Relaxed structures: Ti4CN3

Films of Ti4CN3 with (110) faces were cut to different thicknesses. Each has the bulk's composition, and bare surfaces. Indices refer to the conventional cell of the ordered crystal (P4/mmm). On the cubic axes of the simpler crystal in which C and N aren't told apart, (110) is of the type {100}. The in-plane lattice was held at the bulk's, and all atoms relaxed.

The (110) surface of Ti4CN3 (P4/mmm), 4.3 Å film, relaxed in PBE (Quantum ESPRESSO):
16
Lattice="8.5433 0 0 0 4.2664 0 0 0 15.1339" pbc="T T F"
C 4.272 2.133 6.412
N 2.112 0 6.493
N 6.431 0 6.493
N 0 2.133 6.497
Ti 0 0 6.616
Ti 4.272 0 6.577
Ti 2.168 2.133 6.597
Ti 6.375 2.133 6.597
Ti 2.168 0 8.537
Ti 6.375 0 8.537
Ti 0 2.133 8.517
N 0 0 8.637
N 2.112 2.133 8.641
Ti 4.272 2.133 8.556
N 6.431 2.133 8.641
C 4.272 0 8.722

The (110) surface of Ti4CN3 (P4/mmm), 6.4 Å film, relaxed in PBE (Quantum ESPRESSO):
24
Lattice="8.5433 0 0 0 4.2664 0 0 0 17.2677" pbc="T T F"
C 4.272 2.133 6.404
N 2.104 0 6.47
N 6.439 0 6.47
N 0 2.133 6.465
Ti 0 0 6.645
Ti 4.272 0 6.576
Ti 2.157 2.133 6.628
Ti 6.387 2.133 6.628
N 0 0 8.634
Ti 2.178 0 8.634
C 4.272 0 8.634
Ti 6.365 0 8.634
Ti 0 2.133 8.634
N 2.129 2.133 8.634
Ti 4.272 2.133 8.634
N 6.414 2.133 8.634
Ti 0 0 10.623
Ti 2.157 2.133 10.64
Ti 6.387 2.133 10.64
Ti 4.272 0 10.692
N 2.104 0 10.798
N 6.439 0 10.798
N 0 2.133 10.803
C 4.272 2.133 10.863

The (110) surface of Ti4CN3 (P4/mmm), 8.5 Å film, relaxed in PBE (Quantum ESPRESSO):
32
Lattice="8.5433 0 0 0 4.2664 0 0 0 19.4016" pbc="T T F"
C 4.272 2.133 6.396
N 2.11 0 6.498
N 6.433 0 6.498
N 0 2.133 6.485
Ti 4.272 0 6.576
Ti 2.153 2.133 6.631
Ti 6.39 2.133 6.631
Ti 0 0 6.654
N 0 0 8.599
C 4.272 0 8.599
N 2.127 2.133 8.603
N 6.416 2.133 8.603
Ti 2.168 0 8.686
Ti 6.375 0 8.686
Ti 0 2.133 8.69
Ti 4.272 2.133 8.659
Ti 0 0 10.712
Ti 4.272 0 10.742
Ti 2.168 2.133 10.716
Ti 6.375 2.133 10.716
N 2.127 0 10.799
N 6.416 0 10.799
N 0 2.133 10.803
C 4.272 2.133 10.802
Ti 0 2.133 12.747
Ti 2.153 0 12.77
Ti 6.39 0 12.77
Ti 4.272 2.133 12.826
N 0 0 12.917
N 2.11 2.133 12.903
N 6.433 2.133 12.903
C 4.272 0 13.005

The (110) surface of Ti4CN3 (P4/mmm), 10.7 Å film, relaxed in PBE (Quantum ESPRESSO):
40
Lattice="8.5433 0 0 0 4.2664 0 0 0 21.5354" pbc="T T F"
C 4.272 2.133 6.396
N 2.106 0 6.483
N 6.437 0 6.483
N 0 2.133 6.479
Ti 0 0 6.641
Ti 4.272 0 6.56
Ti 2.146 2.133 6.616
Ti 6.398 2.133 6.616
N 0 0 8.641
Ti 2.166 0 8.644
C 4.272 0 8.601
Ti 6.377 0 8.644
Ti 0 2.133 8.648
N 2.127 2.133 8.631
Ti 4.272 2.133 8.645
N 6.416 2.133 8.631
Ti 0 0 10.768
N 2.118 0 10.768
Ti 4.272 0 10.768
N 6.425 0 10.768
N 0 2.133 10.768
Ti 2.163 2.133 10.768
C 4.272 2.133 10.768
Ti 6.38 2.133 10.768
N 0 0 12.894
Ti 2.166 0 12.892
C 4.272 0 12.934
Ti 6.377 0 12.892
Ti 0 2.133 12.887
N 2.127 2.133 12.904
Ti 4.272 2.133 12.891
N 6.416 2.133 12.904
Ti 0 0 14.894
Ti 2.146 2.133 14.919
Ti 6.398 2.133 14.919
Ti 4.272 0 14.976
N 2.106 0 15.052
N 6.437 0 15.052
N 0 2.133 15.056
C 4.272 2.133 15.139
